Computed properties of Al2GaBNAs3 (Amm2)

This crystal was derived from Ga3BNP3 (Amm2; itself made from GaP by substitution) by replacing 66.7% of the Ga by Al in an ordered pattern, then replacing P by As.

We optimised the atoms and lattice with plane-wave PBEsol in VASP, keeping the symmetry. For comparison we relaxed it with the machine-learned potential SevenNet-0.

Computing times, on virtual CPUs of a shared server
Method | k-points | One run
PBEsol (VASP) | 10×6×6 | 2.6 min on 1 CPU
SevenNet-0 | n/a | under 1 s on 1 CPU
One run is the wall time to compute the 8-atom cell from scratch, at fixed geometry with those k-points, plus any analysis of its bands, orbitals and charges, which differs between methods.

data_Al2GaBNAs3
_symmetry_space_group_name_H-M 'Amm2'
_symmetry_Int_Tables_number 38
_cell_length_a 3.595
_cell_length_b 7.34
_cell_length_c 10.421
_cell_angle_alpha 90
_cell_angle_beta 90
_cell_angle_gamma 90
loop_
_atom_site_label
_atom_site_fract_x
_atom_site_fract_y
_atom_site_fract_z
B1 0.5 0 0.5003
N1 0 0 0.8714
As1 0.5 0.2713 0.1137
As2 0 0 0.3892
Al1 0 0.2863 0.2675
Ga1 0.5 0 0.9767

Al has 3 As at 2.41 to 2.45 and 1 N at 1.91 Å; Ga has 2 As at 2.45 and 2 N at 2.11 Å; B has 4 As at 2.05 to 2.14 Å.

At 0 K, SevenNet-0 finds no imaginary vibration in a supercell of 64 atoms.

Property | PBEsol | SevenNet-0
Formation energy (eV/atom) | −0.288 | −0.292
Volume per atom (Å³) | 17.19 | 17.56
Bulk modulus (GPa) | n/a | 76

It has no band gap in PBEsol.